TiSiTaC3 (Imm2)

TiSiTaC3 was built from TiWTaC3 (Imm2; itself made from TaC by substitution) by replacing W by Si.

How was it computed?
The geometry is from PBEsol (our DFT code, 420 eV cutoff) under symmetry constraints. Values from the machine-learned potential SevenNet-l3i5 follow a separate relaxation.

Computing times, on virtual CPUs of a shared AMD EPYC server
Method | k-points | One run
PBEsol (our DFT code) | 13×13×13 | 83 s on 1 CPU
r2SCAN (our DFT code) | 13×13×13 | 2.1 min on 1 CPU
mBEEF (VASP) | 13×13×13 | not given
HSE06 (our DFT code) | 11×11×11 | 50 s on 8 CPUs
HSEsol (our DFT code) | 11×11×11 | 50 s on 8 CPUs
SevenNet-l3i5 | n/a | under 1 s on 1 CPU
PBEsol+DMFT (w2dynamics) | 12×12×12 | not given
One run is the wall time to compute the 6-atom cell from scratch, at fixed geometry with those k-points, plus any analysis of its bands, orbitals and charges, which differs between methods. DMFT's k-points and times are for primitive cells, which can have fewer atoms, and one run covers its bands and all the iterations of its loop.

The formation energy's elemental references include diamond-cubic C. The plasma energy is the unscreened one, from the bands' slopes on the Fermi surface, which was sampled on a fine grid of its own, and not on the k-mesh. It is not the plasmon's energy, which is shifted by transitions between bands. Among metals that have been measured, Drude fits to optical data mostly come within 10% of such values for simple and noble metals. They are up to about 40% lower for transition metals and their compounds, and lower still for strongly correlated ones. The mean over directions is a root mean square. Spin-orbit coupling can matter with Ta: in tests on metals with 5d elements, it lowered the plasma energy by 5% typically and 17% at most. The resistivity is only the part that phonons cause in a perfect, ordered crystal, by the Boltzmann equation with harmonic phonons and no thermal expansion. In tests, half of 74 compounds measured 1.1 to 2 times r2SCAN's value, or 1.2 to 2.1 times PBEsol's, in part from their defects. A quarter measured more, carbides often several times as much, and a few about a third less than was computed. Spin-orbit coupling is left out, and can matter with Ta: in tests with Ta, W, Re, Ir and Pt, leaving it out put the resistivity 4 to 36% low. The mean over directions is the inverse of the mean conductivity, and is near a polycrystal's value.

Where are the atoms?
The crystal is orthorhombic (Imm2). Its primitive cell in fractional coordinates:
a, b, c = 2.997, 4.359, 5.232 Å; α, β, γ = 114.62°, 106.64°, 90°
C 0.6512 0.1512 0.3025
C 0.0027 0.5027 0.0054
C 0.3466 0.8466 0.6932
Ti 0.6662 0.6662 0.3325
Ta 0.3319 0.3319 0.6638
Si 0.0013 0.0013 0.0027

What does the calculation predict?
Method | Formation energy (eV/atom) | Volume per atom (Å³) | Resistivity from phonons at 300 K (mean over directions), in μΩ cm | Drude plasma energy (mean over directions), in eV
PBEsol | −0.241 | 9.83 | 23.7 | 5.31
SevenNet-l3i5 | −0.290 | 10.22 | n/a | n/a

It has no band gap in PBEsol, and the states at the Fermi level are mainly Ti d, Ta d and C p. It has none in HSE06 or HSEsol either. Dynamical mean-field theory (PBEsol+DMFT in w2dynamics; U = 3.7 eV and J = 0.57 eV on Ti d) describes the paramagnet at 600 K. Such results depend on U and J. The paramagnet is a Fermi liquid. It has a mass enhancement of 1.0 and no large unscreened d moment.

What is known of its stability?
At 0 K, PBEsol finds no imaginary vibration in a supercell of 384 atoms, though r2SCAN in our DFT code finds an imaginary vibration in a supercell of 384 atoms, which may only come from too few k-points.